Crystal record: Y3Au2In (P4/mmm)

Y3Au2In was derived from Y3Ag2In (P4/mmm) by replacing Ag by Au.

How was it computed?
The geometry is from r2SCAN (our DFT code, 500 eV cutoff) under symmetry constraints. Values from the hybrid HSE06 (our DFT code), PBEsol (our DFT code) and the machine-learned potential PET-OMat-S follow a separate relaxation.

Computing times, on virtual CPUs of a shared AMD EPYC server
Method | k-points | One run
r2SCAN (our DFT code) | 10×10×3 | 36 s on 1 CPU
r2SCAN (VASP) | 10×10×3 | not given
PBEsol (our DFT code) | 10×10×3 | 27 s on 1 CPU
r2SCAN+SOC (our DFT code) | 10×10×3 | 73 s on 1 CPU
MS-B86bl (VASP) | 10×10×3 | not given
HSE06 (our DFT code) | 8×8×3 | 40 s on 4 CPUs
PET-OMat-S | n/a | under 1 s on 1 CPU
One run is the wall time to compute the 6-atom cell from scratch, at fixed geometry with those k-points, plus any analysis of its bands, orbitals and charges, which differs between methods.

HSE06 tends to make a metal's bands too wide and its moments too large, so a GGA is often nearer to measurement. The density of states is a broadened average over interpolated bands, and can be 20% or more from the value at the Fermi level itself.

Where are the atoms?
data_Y3Au2In
_symmetry_space_group_name_H-M 'P4/mmm'
_symmetry_Int_Tables_number 123
_cell_length_a 3.614
_cell_length_b 3.614
_cell_length_c 11.151
_cell_angle_alpha 90
_cell_angle_beta 90
_cell_angle_gamma 90
loop_
_atom_site_label
_atom_site_fract_x
_atom_site_fract_y
_atom_site_fract_z
Y1 0 0 0
Y2 0 0 0.3172
Au1 0.5 0.5 0.1644
In1 0.5 0.5 0.5

What does the calculation predict?
Formation energy (eV/atom): r2SCAN gives −0.835, HSE06 gives −0.817, PBEsol gives −0.765, PET-OMat-S gives −0.762
Volume per atom (Å³): r2SCAN gives 24.27, HSE06 gives 24.42, PBEsol gives 23.47, PET-OMat-S gives 24.53
Bulk modulus (GPa): HSE06 gives 76, PBEsol gives 81, PET-OMat-S gives 71
Density of states at E_F (states/eV per atom): r2SCAN gives 0.56, HSE06 gives 0.46, PBEsol gives 0.66
Shear modulus (GPa): HSE06 gives 36, PBEsol gives 32, PET-OMat-S gives 31
Debye temperature from elasticity (K): HSE06 gives 231, PBEsol gives 219, PET-OMat-S gives 215

It has no band gap in r2SCAN. It has none in HSE06 either.

What is known of its stability?
At 0 K, r2SCAN finds no imaginary vibration at the zone centre.